Orthorhombic TaOsP from first principles

TaOsP was derived from TaRuP (Pnma) by replacing Ru by Os.

Method
We optimised the atoms and lattice with plane-wave r2SCAN in VASP, keeping the symmetry. For comparison we relaxed it with PBEsol (Quantum ESPRESSO) and the machine-learned potential PET-MAD-S 1.6.

Computing times, on virtual CPUs of a shared Intel Xeon server
Method | k-points | One run
r2SCAN (VASP) | 5×8×4 | not given
PBEsol (Quantum ESPRESSO) | 5×8×4 | 4.4 min on 8 CPUs
MS-PBEl (VASP) | 5×8×4 | not given
LAK (VASP) | 5×8×4 | not given
PET-MAD-S 1.6 | n/a | under 1 s on 1 CPU
One run is the wall time to compute the 12-atom cell from scratch, at fixed geometry with those k-points, plus any analysis of its bands, orbitals and charges, which differs between methods.

The formation energy's elemental references include orthorhombic P. The density of states is a broadened average over interpolated bands, and can be 20% or more from the value at the Fermi level itself.

Structure
The crystal is orthorhombic (Pnma). Its primitive cell in POSCAR format:
TaOsP
1.0
6.3376 0 0
0 3.7652 0
0 0 7.1553
P Os Ta
4 4 4
Direct
0.7684 0.25 0.3759
0.2316 0.75 0.6241
0.7316 0.75 0.8759
0.2684 0.25 0.1241
0.6457 0.25 0.065
0.3543 0.75 0.935
0.8543 0.75 0.565
0.1457 0.25 0.435
0.5225 0.25 0.6702
0.4775 0.75 0.3298
0.9775 0.75 0.1702
0.0225 0.25 0.8298

Properties
Formation energy (eV/atom): r2SCAN gives −0.611, PBEsol gives −0.640, PET-MAD-S 1.6 gives −0.612
Volume per atom (Å³): r2SCAN gives 14.23, PBEsol gives 14.02, PET-MAD-S 1.6 gives 14.25
Bulk modulus (GPa): PET-MAD-S 1.6 gives 248
Density of states within 0.4 eV of E_F (states/eV per atom): r2SCAN gives 0.32, PBEsol gives 0.38

It has no band gap in r2SCAN, and the states at the Fermi level are mainly Ta d and Os d.

Stability
At 0 K, PET-MAD-S 1.6 finds no imaginary vibration in a supercell of 48 atoms.